Relaxed structures: HgCd3STe3

In HgCd3STe3, every Cd atom was replaced by Zn or Pb. Each began in the structure of HgCd3STe3, and the atoms and the lattice relaxed within its symmetry.

HgCd3STe3 (R3m), relaxed in LDA (VASP):
{"group": "R3m", "cell": {"a": 4.438, "c": 43.425}, "sites": [["Cd", "3a", 0, 0, 0.244], ["Cd", "3a", 0, 0, 0.506], ["Cd", "3a", 0, 0, 0.752], ["Hg", "3a", 0, 0, 0.9977], ["S", "3a", 0, 0, 0.1863], ["Te", "3a", 0, 0, 0.4418], ["Te", "3a", 0, 0, 0.6882], ["Te", "3a", 0, 0, 0.9339]]}

HgCd3STe3 (R3m), relaxed in r2SCAN+rVV10 (our DFT code):
{"group": "R3m", "cell": {"a": 4.495, "c": 44.022}, "sites": [["Cd", "3a", 0, 0, 0.244], ["Cd", "3a", 0, 0, 0.506], ["Cd", "3a", 0, 0, 0.7519], ["Hg", "3a", 0, 0, 0.9977], ["S", "3a", 0, 0, 0.1864], ["Te", "3a", 0, 0, 0.4419], ["Te", "3a", 0, 0, 0.6881], ["Te", "3a", 0, 0, 0.934]]}

HgCd3STe3 (R3m), relaxed in OFR2 (VASP):
{"group": "R3m", "cell": {"a": 4.484, "c": 43.905}, "sites": [["Cd", "3a", 0, 0, 0.2441], ["Cd", "3a", 0, 0, 0.5059], ["Cd", "3a", 0, 0, 0.7519], ["Hg", "3a", 0, 0, 0.9977], ["S", "3a", 0, 0, 0.1864], ["Te", "3a", 0, 0, 0.4418], ["Te", "3a", 0, 0, 0.6882], ["Te", "3a", 0, 0, 0.934]]}

HgCd3STe3 (R3m), relaxed in HISS (our DFT code):
{"group": "R3m", "cell": {"a": 4.497, "c": 44.071}, "sites": [["Cd", "3a", 0, 0, 0.2443], ["Cd", "3a", 0, 0, 0.5057], ["Cd", "3a", 0, 0, 0.7517], ["Hg", "3a", 0, 0, 0.9979], ["S", "3a", 0, 0, 0.1868], ["Te", "3a", 0, 0, 0.4416], ["Te", "3a", 0, 0, 0.6878], ["Te", "3a", 0, 0, 0.9343]]}

HgCd3STe3 (R3m), relaxed in rev-vdW-DF2 (CP2K):
{"group": "R3m", "cell": {"a": 4.572, "c": 44.827}, "sites": [["Cd", "3a", 0, 0, 0.2438], ["Cd", "3a", 0, 0, 0.5061], ["Cd", "3a", 0, 0, 0.7521], ["Hg", "3a", 0, 0, 0.9976], ["S", "3a", 0, 0, 0.1864], ["Te", "3a", 0, 0, 0.4419], ["Te", "3a", 0, 0, 0.6883], ["Te", "3a", 0, 0, 0.9338]]}

HgZn3STe3 (R3m), relaxed in r2SCAN (our DFT code):
{"group": "R3m", "cell": {"a": 4.278, "c": 42.177}, "sites": [["Hg", "3a", 0, 0, 0.9959], ["S", "3a", 0, 0, 0.1864], ["Te", "3a", 0, 0, 0.443], ["Te", "3a", 0, 0, 0.6927], ["Te", "3a", 0, 0, 0.9301], ["Zn", "3a", 0, 0, 0.2416], ["Zn", "3a", 0, 0, 0.5055], ["Zn", "3a", 0, 0, 0.7549]]}

HgZn3STe3 (R3m), relaxed in PBEsol (our DFT code):
{"group": "R3m", "cell": {"a": 4.243, "c": 41.867}, "sites": [["Hg", "3a", 0, 0, 0.9958], ["S", "3a", 0, 0, 0.1862], ["Te", "3a", 0, 0, 0.4431], ["Te", "3a", 0, 0, 0.6926], ["Te", "3a", 0, 0, 0.9301], ["Zn", "3a", 0, 0, 0.2415], ["Zn", "3a", 0, 0, 0.5058], ["Zn", "3a", 0, 0, 0.755]]}

HgZn3STe3 (R3m), relaxed in LDA (VASP):
{"group": "R3m", "cell": {"a": 4.203, "c": 41.489}, "sites": [["Hg", "3a", 0, 0, 0.0043], ["S", "3a", 0, 0, 0.8139], ["Te", "3a", 0, 0, 0.0701], ["Te", "3a", 0, 0, 0.3072], ["Te", "3a", 0, 0, 0.5569], ["Zn", "3a", 0, 0, 0.2449], ["Zn", "3a", 0, 0, 0.4942], ["Zn", "3a", 0, 0, 0.7586]]}

HgZn3STe3 (R3m), relaxed in r2SCAN+rVV10 (our DFT code):
{"group": "R3m", "cell": {"a": 4.251, "c": 41.985}, "sites": [["Hg", "3a", 0, 0, 0.9957], ["S", "3a", 0, 0, 0.1863], ["Te", "3a", 0, 0, 0.4431], ["Te", "3a", 0, 0, 0.6928], ["Te", "3a", 0, 0, 0.9301], ["Zn", "3a", 0, 0, 0.2416], ["Zn", "3a", 0, 0, 0.5056], ["Zn", "3a", 0, 0, 0.7549]]}

HgZn3STe3 (R3m), relaxed in OFR2 (VASP):
{"group": "R3m", "cell": {"a": 4.239, "c": 41.879}, "sites": [["Hg", "3a", 0, 0, 0.0043], ["S", "3a", 0, 0, 0.8138], ["Te", "3a", 0, 0, 0.07], ["Te", "3a", 0, 0, 0.3072], ["Te", "3a", 0, 0, 0.5569], ["Zn", "3a", 0, 0, 0.2451], ["Zn", "3a", 0, 0, 0.4943], ["Zn", "3a", 0, 0, 0.7584]]}

HgZn3STe3 (R3m), relaxed in HISS (our DFT code):
{"group": "R3m", "cell": {"a": 4.27, "c": 42.016}, "sites": [["Hg", "3a", 0, 0, 0.9962], ["S", "3a", 0, 0, 0.1865], ["Te", "3a", 0, 0, 0.4428], ["Te", "3a", 0, 0, 0.6921], ["Te", "3a", 0, 0, 0.9306], ["Zn", "3a", 0, 0, 0.2419], ["Zn", "3a", 0, 0, 0.5054], ["Zn", "3a", 0, 0, 0.7545]]}

HgPb3STe3 (R3m), unstable to distortion according to a learned potential, relaxed in r2SCAN (our DFT code):
{"group": "R3m", "cell": {"a": 4.528, "c": 55.032}, "sites": [["Hg", "3a", 0, 0, 0.9973], ["Pb", "3a", 0, 0, 0.2479], ["Pb", "3a", 0, 0, 0.5033], ["Pb", "3a", 0, 0, 0.7456], ["S", "3a", 0, 0, 0.1896], ["Te", "3a", 0, 0, 0.4414], ["Te", "3a", 0, 0, 0.6815], ["Te", "3a", 0, 0, 0.9435]]}

HgPb3STe3 (R3m), unstable to distortion according to a learned potential, relaxed in PBEsol (our DFT code):
{"group": "R3m", "cell": {"a": 4.498, "c": 53.747}, "sites": [["Hg", "3a", 0, 0, 0.0028], ["Pb", "3a", 0, 0, 0.2547], ["Pb", "3a", 0, 0, 0.4969], ["Pb", "3a", 0, 0, 0.7527], ["S", "3a", 0, 0, 0.8102], ["Te", "3a", 0, 0, 0.0565], ["Te", "3a", 0, 0, 0.318], ["Te", "3a", 0, 0, 0.5582]]}

HgPb3STe3 (R3m), unstable to distortion according to a learned potential, relaxed in LDA (VASP):
{"group": "R3m", "cell": {"a": 4.454, "c": 53.248}, "sites": [["Hg", "3a", 0, 0, 0.9971], ["Pb", "3a", 0, 0, 0.2469], ["Pb", "3a", 0, 0, 0.5029], ["Pb", "3a", 0, 0, 0.745], ["S", "3a", 0, 0, 0.1901], ["Te", "3a", 0, 0, 0.442], ["Te", "3a", 0, 0, 0.6823], ["Te", "3a", 0, 0, 0.9436]]}

HgPb3STe3 (R3m), unstable to distortion according to a learned potential, relaxed in r2SCAN+rVV10 (our DFT code):
{"group": "R3m", "cell": {"a": 4.475, "c": 54.784}, "sites": [["Hg", "3a", 0, 0, 0.997], ["Pb", "3a", 0, 0, 0.2476], ["Pb", "3a", 0, 0, 0.5029], ["Pb", "3a", 0, 0, 0.7452], ["S", "3a", 0, 0, 0.1899], ["Te", "3a", 0, 0, 0.4416], ["Te", "3a", 0, 0, 0.682], ["Te", "3a", 0, 0, 0.9438]]}

HgPb3STe3 (R3m), unstable to distortion according to a learned potential, relaxed in OFR2 (VASP):
{"group": "R3m", "cell": {"a": 4.487, "c": 54.081}, "sites": [["Hg", "3a", 0, 0, 0.9971], ["Pb", "3a", 0, 0, 0.2473], ["Pb", "3a", 0, 0, 0.503], ["Pb", "3a", 0, 0, 0.7454], ["S", "3a", 0, 0, 0.1898], ["Te", "3a", 0, 0, 0.4417], ["Te", "3a", 0, 0, 0.6822], ["Te", "3a", 0, 0, 0.9434]]}

HgPb3STe3 (R3m), unstable to distortion according to a learned potential, relaxed in HISS (our DFT code):
{"group": "R3m", "cell": {"a": 4.492, "c": 55.415}, "sites": [["Hg", "3a", 0, 0, 0.0027], ["Pb", "3a", 0, 0, 0.2545], ["Pb", "3a", 0, 0, 0.4966], ["Pb", "3a", 0, 0, 0.7513], ["S", "3a", 0, 0, 0.8105], ["Te", "3a", 0, 0, 0.0562], ["Te", "3a", 0, 0, 0.3192], ["Te", "3a", 0, 0, 0.5591]]}

HgPb3STe3 (R3m), unstable to distortion according to a learned potential, relaxed in rev-vdW-DF2 (CP2K):
{"group": "R3m", "cell": {"a": 4.579, "c": 54.974}, "sites": [["Hg", "3a", 0, 0, 0.003], ["Pb", "3a", 0, 0, 0.2544], ["Pb", "3a", 0, 0, 0.4967], ["Pb", "3a", 0, 0, 0.753], ["S", "3a", 0, 0, 0.8102], ["Te", "3a", 0, 0, 0.057], ["Te", "3a", 0, 0, 0.3176], ["Te", "3a", 0, 0, 0.5582]]}

HgZn3STe3 (R3m), held on the lattice of HgCd3STe3, relaxed in r2SCAN (our DFT code):
{"group": "R3m", "cell": {"a": 4.524, "c": 44.285}, "sites": [["Hg", "3a", 0, 0, 0.0032], ["S", "3a", 0, 0, 0.8124], ["Te", "3a", 0, 0, 0.0695], ["Te", "3a", 0, 0, 0.3081], ["Te", "3a", 0, 0, 0.5575], ["Zn", "3a", 0, 0, 0.2457], ["Zn", "3a", 0, 0, 0.4954], ["Zn", "3a", 0, 0, 0.7582]]}

HgZn3STe3 (R3m), held on the lattice of HgCd3STe3, relaxed in PBEsol (our DFT code):
{"group": "R3m", "cell": {"a": 4.48, "c": 43.849}, "sites": [["Hg", "3a", 0, 0, 0.9968], ["S", "3a", 0, 0, 0.1875], ["Te", "3a", 0, 0, 0.4423], ["Te", "3a", 0, 0, 0.6917], ["Te", "3a", 0, 0, 0.9306], ["Zn", "3a", 0, 0, 0.2419], ["Zn", "3a", 0, 0, 0.5049], ["Zn", "3a", 0, 0, 0.7543]]}

HgZn3STe3 (R3m), held on the lattice of HgCd3STe3, relaxed in LDA (VASP):
{"group": "R3m", "cell": {"a": 4.438, "c": 43.425}, "sites": [["Hg", "3a", 0, 0, 0.9968], ["S", "3a", 0, 0, 0.1875], ["Te", "3a", 0, 0, 0.4423], ["Te", "3a", 0, 0, 0.6917], ["Te", "3a", 0, 0, 0.9305], ["Zn", "3a", 0, 0, 0.242], ["Zn", "3a", 0, 0, 0.5049], ["Zn", "3a", 0, 0, 0.7543]]}

HgZn3STe3 (R3m), held on the lattice of HgCd3STe3, relaxed in r2SCAN+rVV10 (our DFT code):
{"group": "R3m", "cell": {"a": 4.495, "c": 44.021}, "sites": [["Hg", "3a", 0, 0, 0.9967], ["S", "3a", 0, 0, 0.1875], ["Te", "3a", 0, 0, 0.4425], ["Te", "3a", 0, 0, 0.6919], ["Te", "3a", 0, 0, 0.9305], ["Zn", "3a", 0, 0, 0.2419], ["Zn", "3a", 0, 0, 0.5047], ["Zn", "3a", 0, 0, 0.7543]]}

HgZn3STe3 (R3m), held on the lattice of HgCd3STe3, relaxed in OFR2 (VASP):
{"group": "R3m", "cell": {"a": 4.485, "c": 43.904}, "sites": [["Hg", "3a", 0, 0, 0.9968], ["S", "3a", 0, 0, 0.1874], ["Te", "3a", 0, 0, 0.4424], ["Te", "3a", 0, 0, 0.692], ["Te", "3a", 0, 0, 0.9304], ["Zn", "3a", 0, 0, 0.2419], ["Zn", "3a", 0, 0, 0.5046], ["Zn", "3a", 0, 0, 0.7544]]}

HgZn3STe3 (R3m), held on the lattice of HgCd3STe3, relaxed in HISS (our DFT code):
{"group": "R3m", "cell": {"a": 4.497, "c": 44.068}, "sites": [["Hg", "3a", 0, 0, 0.9972], ["S", "3a", 0, 0, 0.1876], ["Te", "3a", 0, 0, 0.4423], ["Te", "3a", 0, 0, 0.6913], ["Te", "3a", 0, 0, 0.9311], ["Zn", "3a", 0, 0, 0.2422], ["Zn", "3a", 0, 0, 0.5045], ["Zn", "3a", 0, 0, 0.7538]]}
